Sr2Ni2Al (Fdd2)

The starting structure is that of Sr2Pd2Al (Fdd2), with Pd replaced by Ni.

VASP relaxed the atoms and the lattice in PBE, with PBE PAW potentials (Al, Ni_pv, Sr_sv), a 520 eV cutoff, Gaussian smearing of 0.1 eV and 6×6×6 k-points along the computed cell's own vectors. The spins are collinear and spin–orbit coupling is left out, so no moment has an orbital part. An atom's moment is the part within a sphere round it, so the atoms' moments needn't add up to the cell's.

Computing times, on virtual CPUs of a shared server
Method | k-points | Work | Runs | Total CPU time
PBE (VASP) | 6×6×6 | 1 cell of 10 atoms, relaxed | 17 | 9.7 h
A total includes any relaxation, mostly from another method's geometry, and further runs for band edges, spin states, other properties or references, whose cells and meshes can differ.

A machine-learned potential finds that the relaxed structure, once disturbed, distorts and gains about 7 meV per atom or more. The PBE formation energy is against the pure elements, each relaxed by the same method, and has no fitted corrections. In a test on known compounds, such values lay typically 0.05 eV per atom from measured enthalpies, and over 0.18 in one case of ten. It doesn't show whether the crystal is stable against other compounds.

Net spin moment of the 10-atom cell: PBE gives 0.00 μB
Formation energy: PBE gives −0.181 eV/atom
Volume: PBE gives 22.74 Å³ per atom

In PBE the state given has no atom with a moment of 0.1 μB or more, and no gap or one of under 0.1 eV. Its spins started with sizes of 1.5 μB on Ni. The crystal was first relaxed from a start with parallel spins, and two other patterns of signs were then tried at that geometry. Both ended with much the same moments as the first. An order that wasn't tried may lie lower. The relaxation kept the symmetry of the atoms and their starting spins. Any distortions of under 0.02 Å were then averaged out.

The crystal is orthorhombic, Fdd2 (No. 43), with a = 10.027 Å, b = 15.277 Å, c = 5.937 Å. These and the sites are of the conventional cell, and the computed one has 10 atoms.

Element | Site | Position | Spin moment in PBE (μB)
Al | 8a | 0, 0, 0.0057 | 0.00
Ni | 16b | 0.0917, 0.1277, 0.2163 | 0.00
Sr | 16b | 0.0822, 0.2005, 0.7275 | 0.00